Crystal record: Ag2MnCrF7 (Imma)

The starting structure is that of Na2NiAlF7 (Imma), with Al replaced by Cr, Na replaced by Ag, and Ni replaced by Mn.

Method
VASP relaxed the atoms and the lattice in PBE+U, with PBE PAW potentials (F, Cr_pv, Mn_pv, Ag), a 520 eV cutoff, Gaussian smearing of 0.05 eV, U = 3.7 eV on Cr d, U = 3.9 eV on Mn d and 4×4×4 k-points along the computed cell's own vectors. r2SCAN was run once at that geometry, with no U, from the same starting spins. Its potential for Cr has the 3p shell in the core. The spins are collinear and spin–orbit coupling is left out, so no moment has an orbital part. An atom's moment is the part within a sphere round it, so the atoms' moments needn't add up to the cell's. In a test, such moments on V to Ni lay typically 0.2 to 0.4 μB from measured ordered moments. In a test, a search of spin orders like the one below ended with antiparallel spins for three in four known antiferromagnets, and with parallel ones for seven in eight ferromagnets.

Computing times, on virtual CPUs of a shared Intel Xeon server
Method | k-points | Work | Runs | Total CPU time
PBE+U (VASP) | 4×4×4 | 1 cell of 22 atoms, relaxed | 4 | 3.7 h
r2SCAN (VASP) | 4×4×4 | 1 cell of 22 atoms, fixed geometry | 1 | 2.9 h
A total includes any relaxation, mostly from another method's geometry, and further runs for band edges, spin states, other properties or references, whose cells and meshes can differ.

The PBE+U formation energy is against the pure elements, each relaxed by the same method but with no U on Cr or Mn. It includes the fitted corrections of Wang et al. (2021) that the Materials Project uses: −0.462 eV for each F, −1.999 eV for each Cr and −1.668 eV for each Mn. In a test on known compounds, such values lay typically 0.05 eV per atom from measured enthalpies, and over 0.18 in one case of ten. It doesn't show whether the crystal is stable against other compounds.

Structure
The crystal is orthorhombic (Imma). Its 22-atom cell in POSCAR format:
Ag2MnCrF7
1.0
-3.7998 5.3845 3.9257
3.7998 -5.3845 3.9257
3.7998 5.3845 -3.9257
F Cr Mn Ag
14 2 2 4
Direct
0.5483 0.2479 0.9258
0.1779 0.3775 0.4258
0.6119 0.8619 0.75
0.1332 0.7217 0.4115
0.5483 0.6225 0.3004
0.1898 0.2783 0.9115
0.3881 0.1381 0.25
0.8668 0.2783 0.5885
0.8102 0.7217 0.0885
0.4517 0.3775 0.6996
0.1779 0.7521 0.8004
0.4517 0.7521 0.0742
0.8221 0.6225 0.5742
0.8221 0.2479 0.1996
0.5 0.5 0
0 0.5 0.5
0.5 0 0
0.5 0.5 0.5
0 0 0.5
0 0.5 0
0 0 0
0.5 0 0.5

Spin moments in μB, in the same order of atoms:
PBE+U: 0.01 0.01 0.04 −0.01 0.01 −0.01 0.04 −0.01 −0.01 0.01 0.01 0.01 0.01 0.01 2.97 2.97 4.66 4.66 0.00 0.00 0.00 0.00
r2SCAN: 0.03 0.03 0.06 0.00 0.03 0.00 0.06 0.00 0.00 0.03 0.03 0.03 0.03 0.03 2.95 2.95 4.59 4.59 0.00 0.00 0.00 0.00

Results
Property | Method and value
Net spin moment of the 22-atom cell | PBE+U gives 16.00 μB, r2SCAN gives 16.00 μB
Formation energy | PBE+U gives −2.379 eV/atom
Volume | PBE+U gives 14.60 Å³ per atom

In PBE+U the state given has parallel spins, and a gap at the computed k-points. Its spins started with sizes of 4 μB on Cr and 5 μB on Mn. The crystal was first relaxed from a start with parallel spins, and two other patterns of signs were then tried at that geometry. The first state is the one given. The nearest other had antiparallel spins that don't cancel, with a net moment of 10.00 μB for this cell, and lay 6 meV per atom of Cr or Mn above it. So small a difference leaves the true order open. The relaxation kept the symmetry of the atoms and their starting spins. Any distortions of under 0.02 Å were then averaged out.